Computed properties of Cs3RbIr2Cl2Br10 (Pmm2)

Cs3RbIr2Cl2Br10 was derived from Cs2IrClBr5 (I4mm) by replacing 25% of the Cs by Rb in an ordered pattern.

Structure relaxed by r2SCAN in the program VASP. Relaxed separately: PBEsol (Quantum ESPRESSO) and the machine-learned potential PET-OMat-S.

Computing times, on virtual CPUs of a shared Intel Xeon server
Method | k-points | One run
r2SCAN (VASP) | 4×4×3 | not given
PBEsol (Quantum ESPRESSO) | 4×4×3 | 9.2 min on 16 CPUs
PET-OMat-S | n/a | under 1 s on 1 CPU
One run is the wall time to compute the 18-atom cell from scratch, at fixed geometry with those k-points, plus any analysis of its bands, orbitals and charges, which differs between methods.

r2SCAN tends to overstate a metal's moments. r2SCAN often misses the gap of magnetic compounds like this one. The formation energy's elemental references include the Br2 molecule. The spins were started parallel, and another order may lie lower.

data_Cs3RbIr2Cl2Br10
_symmetry_space_group_name_H-M 'Pmm2'
_symmetry_Int_Tables_number 25
_cell_length_a 7.518
_cell_length_b 7.543
_cell_length_c 10.56
_cell_angle_alpha 90
_cell_angle_beta 90
_cell_angle_gamma 90
loop_
_atom_site_label
_atom_site_fract_x
_atom_site_fract_y
_atom_site_fract_z
Cl1 0 0 0.5323
Cl2 0.5 0.5 0.0239
Br1 0 0 0.9885
Br2 0.5 0.5 0.4805
Br3 0.2365 0.2322 0.7541
Br4 0.2672 0.2643 0.2449
Rb1 0.5 0 0.0001
Cs1 0 0.5 0.5001
Cs2 0 0.5 0.9992
Cs3 0.5 0 0.4996
Ir1 0 0 0.7546
Ir2 0.5 0.5 0.2453

Method | Formation energy (eV/atom) | Spin moment per atom (μB) | Volume per atom (Å³) | Bulk modulus (GPa)
r2SCAN | −1.309 | 0.11 | 33.26 | n/a
PBEsol | −1.169 | 0.11 | 31.34 | n/a
PET-OMat-S | −1.178 | n/a | 35.58 | 9

It has no band gap in r2SCAN, and the states at the Fermi level are mainly Ir d and Br p. The hybrid HSE06 in the program VASP has no result, as it failed a test of convergence.

At 0 K, PET-OMat-S finds no imaginary vibration in a supercell of 72 atoms.